Trigonal LiYTe2 from first principles

LiYTe2 was modelled from AgSbTe2 (R-3m) by replacing Ag by Li, then replacing Sb by Y.

We optimised the atoms and lattice with plane-wave PBEsol in VASP, keeping the symmetry. We then ran the hybrid HSE06@PBE (GPAW) and r2SCAN (GPAW) on the result. For comparison we relaxed it with the machine-learned potential PET-OMat-S.

Computing times, on virtual CPUs of a shared server
Method | k-points | One run
PBEsol (VASP) | 10×10×10 | not given
r2SCAN (GPAW) | 10×10×10 | 22 min on 2 CPUs
HSE06@PBE (GPAW) | 6×6×6 | 11 min on 2 CPUs
PET-OMat-S | n/a | under 1 s on 1 CPU
One run is the wall time to compute the 4-atom cell from scratch, at fixed geometry with those k-points, plus any analysis of its bands, orbitals and charges, which differs between methods.

Spin-orbit coupling is left out of the properties listed below, though the crystal holds Te.

{"space_group": "R-3m (No. 166, hexagonal axes)", "abc_angstrom": [4.276, 4.276, 20.834], "angles": [90, 90, 120], "sites": [["Li", "3b", 0, 0, 0.5], ["Y", "3a", 0, 0, 0], ["Te", "6c", 0, 0, 0.2475]]}

Li has 6 Te at 2.99 Å; Y has 6 Te at 3.05 Å.

At 0 K, PBEsol finds no imaginary vibration at the zone centre.

Property | Method and value
Band gap (eV) | PBEsol gives 0.73, HSE06@PBE gives 1.54, r2SCAN gives 1.17
Formation energy (eV/atom) | PBEsol gives −1.311, PET-OMat-S gives −1.321
Volume per atom (Å³) | PBEsol gives 27.49, PET-OMat-S gives 28.84
Bulk modulus (GPa) | PET-OMat-S gives 32
Shear modulus (GPa) | PET-OMat-S gives 19
Debye temperature from elasticity (K) | PET-OMat-S gives 209
Highest TO phonon at Γ (cm⁻¹) | PBEsol gives 224, PET-OMat-S gives 220

In PBEsol the gap is indirect; the valence edge is mainly Te p; the conduction edge is mainly Y d.